Relaxed structures: CrO2

The outermost plane of O on both faces of a (100) film of CrO2 was replaced by S or Se. The film has 12 atoms in its cell. They relaxed, at the in-plane lattice that an earlier step gave it.

A (100) film of CrO2, about 9 Å thick, spin-polarized, relaxed in PBEsol (VASP):
12
Lattice="4.4 0 0 0 2.8946 0 0 0 21.3206" pbc="T T F"
O 0.67 0 6.461
Cr 0.146 1.447 7.396
O 3.436 0 8.095
O 1.317 1.447 8.713
Cr 2.273 0 9.56
O 3.158 1.447 10.366
O 0.958 0 10.954
Cr 0.073 1.447 11.761
O 3.517 0 12.608
O 1.236 1.447 13.226
Cr 2.346 0 13.924
O 2.869 1.447 14.86

A (100) film of CrO2, about 9 Å thick, with S for the outermost O, spin-polarized, relaxed in PBEsol (VASP):
12
Lattice="4.4 0 0 0 2.8946 0 0 0 21.4199" pbc="T T F"
S 0.684 0 5.909
Cr 0.093 1.447 7.511
O 3.424 0 8.04
O 1.31 1.447 8.746
Cr 2.276 0 9.622
O 3.213 1.447 10.375
O 1.013 0 11.045
Cr 0.076 1.447 11.798
O 3.51 0 12.674
O 1.224 1.447 13.38
Cr 2.293 0 13.909
S 2.884 1.447 15.511

A (100) film of CrO2, about 9 Å thick, with Se for the outermost O, spin-polarized, relaxed in PBEsol (VASP):
12
Lattice="4.4 0 0 0 2.8946 0 0 0 21.4199" pbc="T T F"
Se 0.761 0 5.715
Cr 0.065 1.447 7.513
O 3.44 0 8.061
O 1.309 1.447 8.738
Cr 2.25 0 9.622
O 3.175 1.447 10.392
O 0.975 0 11.028
Cr 0.05 1.447 11.798
O 3.509 0 12.682
O 1.24 1.447 13.359
Cr 2.265 0 13.906
Se 2.961 1.447 15.705
